Relaxed structures: Ta3W4Mo

In Ta3W4Mo, one Ta atom in 12 (site 2 of 2) was replaced by Zr, Nb or Bi. All runs used one cell of 32 atoms, in which the atoms and the lattice relaxed.

Ta3W4Mo (P4/mmm), relaxed in HSE06:
{"group": "P4/mmm", "cell": {"a": 3.201, "c": 12.833}, "sites": [["Mo", "1b", 0, 0, 0.5], ["Ta", "1a", 0, 0, 0], ["Ta", "2g", 0, 0, 0.2515], ["W", "2h", 0.5, 0.5, 0.1268], ["W", "2h", 0.5, 0.5, 0.3802]]}

Zr substituting for Ta (site 2 of 2) in Ta3W4Mo (P4/mmm), 1 in 12, relaxed in r2SCAN:
{"group": "I4mm", "cell": {"a": 6.421, "c": 25.784}, "sites": [["Mo", "2a", 0, 0, 0.2506], ["Mo", "2a", 0, 0, 0.7502], ["Mo", "4b", 0, 0.5, 0.2505], ["Ta", "2a", 0, 0, 0.3742], ["Ta", "2a", 0, 0, 0.4997], ["Ta", "2a", 0, 0, 0.6257], ["Ta", "2a", 0, 0, 0.8742], ["Ta", "2a", 0, 0, 0.9994], ["Ta", "4b", 0, 0.5, 0.1257], ["Ta", "4b", 0, 0.5, 0.3743], ["Ta", "4b", 0, 0.5, 0.4996], ["W", "8c", 0.2478, 0.2478, 0.5624], ["W", "8c", 0.2478, 0.2478, 0.6906], ["W", "8c", 0.2498, 0.2498, 0.3106], ["W", "8c", 0.2499, 0.2499, 0.9364], ["Zr", "2a", 0, 0, 0.1258]]}

Zr substituting for Ta (site 2 of 2) in Ta3W4Mo (P4/mmm), 1 in 12, relaxed in PBEsol:
{"group": "I4mm", "cell": {"a": 6.385, "c": 25.636}, "sites": [["Mo", "2a", 0, 0, 0.2506], ["Mo", "2a", 0, 0, 0.7502], ["Mo", "4b", 0, 0.5, 0.2504], ["Ta", "2a", 0, 0, 0.3742], ["Ta", "2a", 0, 0, 0.4997], ["Ta", "2a", 0, 0, 0.6258], ["Ta", "2a", 0, 0, 0.8741], ["Ta", "2a", 0, 0, 0.9995], ["Ta", "4b", 0, 0.5, 0.1258], ["Ta", "4b", 0, 0.5, 0.3742], ["Ta", "4b", 0, 0.5, 0.4997], ["W", "8c", 0.2481, 0.2481, 0.5625], ["W", "8c", 0.2481, 0.2481, 0.6904], ["W", "8c", 0.2498, 0.2498, 0.3106], ["W", "8c", 0.2499, 0.2499, 0.9364], ["Zr", "2a", 0, 0, 0.1259]]}

Zr substituting for Ta (site 2 of 2) in Ta3W4Mo (P4/mmm), 1 in 12, relaxed in HSE06:
{"group": "I4mm", "cell": {"a": 6.41, "c": 25.744}, "sites": [["Mo", "2a", 0, 0, 0.2506], ["Mo", "2a", 0, 0, 0.7502], ["Mo", "4b", 0, 0.5, 0.2505], ["Ta", "2a", 0, 0, 0.3742], ["Ta", "2a", 0, 0, 0.4997], ["Ta", "2a", 0, 0, 0.6257], ["Ta", "2a", 0, 0, 0.8742], ["Ta", "2a", 0, 0, 0.9995], ["Ta", "4b", 0, 0.5, 0.1257], ["Ta", "4b", 0, 0.5, 0.3743], ["Ta", "4b", 0, 0.5, 0.4996], ["W", "8c", 0.2478, 0.2478, 0.5625], ["W", "8c", 0.2479, 0.2479, 0.691], ["W", "8c", 0.2498, 0.2498, 0.3103], ["W", "8c", 0.2498, 0.2498, 0.9363], ["Zr", "2a", 0, 0, 0.1258]]}

Nb substituting for Ta (site 2 of 2) in Ta3W4Mo (P4/mmm), 1 in 12, relaxed in r2SCAN:
{"group": "I4mm", "cell": {"a": 6.412, "c": 25.708}, "sites": [["Mo", "2a", 0, 0, 0.2502], ["Mo", "2a", 0, 0, 0.7499], ["Mo", "4b", 0, 0.5, 0.25], ["Nb", "2a", 0, 0, 0.1257], ["Ta", "2a", 0, 0, 0.3743], ["Ta", "2a", 0, 0, 0.5001], ["Ta", "2a", 0, 0, 0.6258], ["Ta", "2a", 0, 0, 0.8742], ["Ta", "2a", 0, 0, 0.9998], ["Ta", "4b", 0, 0.5, 0], ["Ta", "4b", 0, 0.5, 0.1258], ["Ta", "4b", 0, 0.5, 0.3742], ["W", "8c", 0.2498, 0.2498, 0.0634], ["W", "8c", 0.2499, 0.2499, 0.1897], ["W", "8c", 0.2499, 0.2499, 0.4367], ["W", "8c", 0.25, 0.25, 0.3102]]}

Nb substituting for Ta (site 2 of 2) in Ta3W4Mo (P4/mmm), 1 in 12, relaxed in PBEsol:
{"group": "I4mm", "cell": {"a": 6.376, "c": 25.577}, "sites": [["Mo", "2a", 0, 0, 0.2501], ["Mo", "2a", 0, 0, 0.7499], ["Mo", "4b", 0, 0.5, 0.25], ["Nb", "2a", 0, 0, 0.1258], ["Ta", "2a", 0, 0, 0.3742], ["Ta", "2a", 0, 0, 0.5001], ["Ta", "2a", 0, 0, 0.6259], ["Ta", "2a", 0, 0, 0.8741], ["Ta", "2a", 0, 0, 0.9998], ["Ta", "4b", 0, 0.5, 0], ["Ta", "4b", 0, 0.5, 0.1259], ["Ta", "4b", 0, 0.5, 0.3742], ["W", "8c", 0.2498, 0.2498, 0.0634], ["W", "8c", 0.2498, 0.2498, 0.1896], ["W", "8c", 0.2499, 0.2499, 0.4367], ["W", "8c", 0.25, 0.25, 0.3103]]}

Nb substituting for Ta (site 2 of 2) in Ta3W4Mo (P4/mmm), 1 in 12, relaxed in HSE06:
{"group": "I4mm", "cell": {"a": 6.401, "c": 25.664}, "sites": [["Mo", "2a", 0, 0, 0.2501], ["Mo", "2a", 0, 0, 0.7499], ["Mo", "4b", 0, 0.5, 0.2499], ["Nb", "2a", 0, 0, 0.1257], ["Ta", "2a", 0, 0, 0.3743], ["Ta", "2a", 0, 0, 0.5001], ["Ta", "2a", 0, 0, 0.6258], ["Ta", "2a", 0, 0, 0.8742], ["Ta", "2a", 0, 0, 0.9997], ["Ta", "4b", 0, 0.5, 0.0001], ["Ta", "4b", 0, 0.5, 0.1258], ["Ta", "4b", 0, 0.5, 0.3743], ["W", "8c", 0.2496, 0.2496, 0.0635], ["W", "8c", 0.2497, 0.2497, 0.19], ["W", "8c", 0.2499, 0.2499, 0.4366], ["W", "8c", 0.25, 0.25, 0.3099]]}

Bi substituting for Ta (site 2 of 2) in Ta3W4Mo (P4/mmm), 1 in 12, relaxed in r2SCAN:
{"group": "I4mm", "cell": {"a": 6.428, "c": 25.874}, "sites": [["Bi", "2a", 0, 0, 0.1252], ["Mo", "2a", 0, 0, 0.2502], ["Mo", "2a", 0, 0, 0.7509], ["Mo", "4b", 0, 0.5, 0.251], ["Ta", "2a", 0, 0, 0], ["Ta", "2a", 0, 0, 0.3732], ["Ta", "2a", 0, 0, 0.498], ["Ta", "2a", 0, 0, 0.6255], ["Ta", "2a", 0, 0, 0.8747], ["Ta", "4b", 0, 0.5, 0.1258], ["Ta", "4b", 0, 0.5, 0.3744], ["Ta", "4b", 0, 0.5, 0.4991], ["W", "8c", 0.2448, 0.2448, 0.5614], ["W", "8c", 0.2455, 0.2455, 0.6918], ["W", "8c", 0.2496, 0.2496, 0.9363], ["W", "8c", 0.2499, 0.2499, 0.8108]]}

Bi substituting for Ta (site 2 of 2) in Ta3W4Mo (P4/mmm), 1 in 12, relaxed in PBEsol:
{"group": "I4mm", "cell": {"a": 6.392, "c": 25.734}, "sites": [["Bi", "2a", 0, 0, 0.1252], ["Mo", "2a", 0, 0, 0.2505], ["Mo", "2a", 0, 0, 0.751], ["Mo", "4b", 0, 0.5, 0.2511], ["Ta", "2a", 0, 0, 0.3732], ["Ta", "2a", 0, 0, 0.4981], ["Ta", "2a", 0, 0, 0.6257], ["Ta", "2a", 0, 0, 0.8746], ["Ta", "2a", 0, 0, 0.9998], ["Ta", "4b", 0, 0.5, 0.1258], ["Ta", "4b", 0, 0.5, 0.3743], ["Ta", "4b", 0, 0.5, 0.499], ["W", "8c", 0.2445, 0.2445, 0.5613], ["W", "8c", 0.2453, 0.2453, 0.6918], ["W", "8c", 0.2496, 0.2496, 0.9363], ["W", "8c", 0.2499, 0.2499, 0.811]]}

Bi substituting for Ta (site 2 of 2) in Ta3W4Mo (P4/mmm), 1 in 12, relaxed in HSE06:
{"group": "I4mm", "cell": {"a": 6.416, "c": 25.841}, "sites": [["Bi", "2a", 0, 0, 0.1253], ["Mo", "2a", 0, 0, 0.2499], ["Mo", "2a", 0, 0, 0.7507], ["Mo", "4b", 0, 0.5, 0.2509], ["Ta", "2a", 0, 0, 0.0004], ["Ta", "2a", 0, 0, 0.3731], ["Ta", "2a", 0, 0, 0.4979], ["Ta", "2a", 0, 0, 0.6254], ["Ta", "2a", 0, 0, 0.8748], ["Ta", "4b", 0, 0.5, 0.1259], ["Ta", "4b", 0, 0.5, 0.3744], ["Ta", "4b", 0, 0.5, 0.4991], ["W", "8c", 0.2452, 0.2452, 0.5616], ["W", "8c", 0.2459, 0.2459, 0.692], ["W", "8c", 0.2496, 0.2496, 0.9363], ["W", "8c", 0.25, 0.25, 0.8105]]}
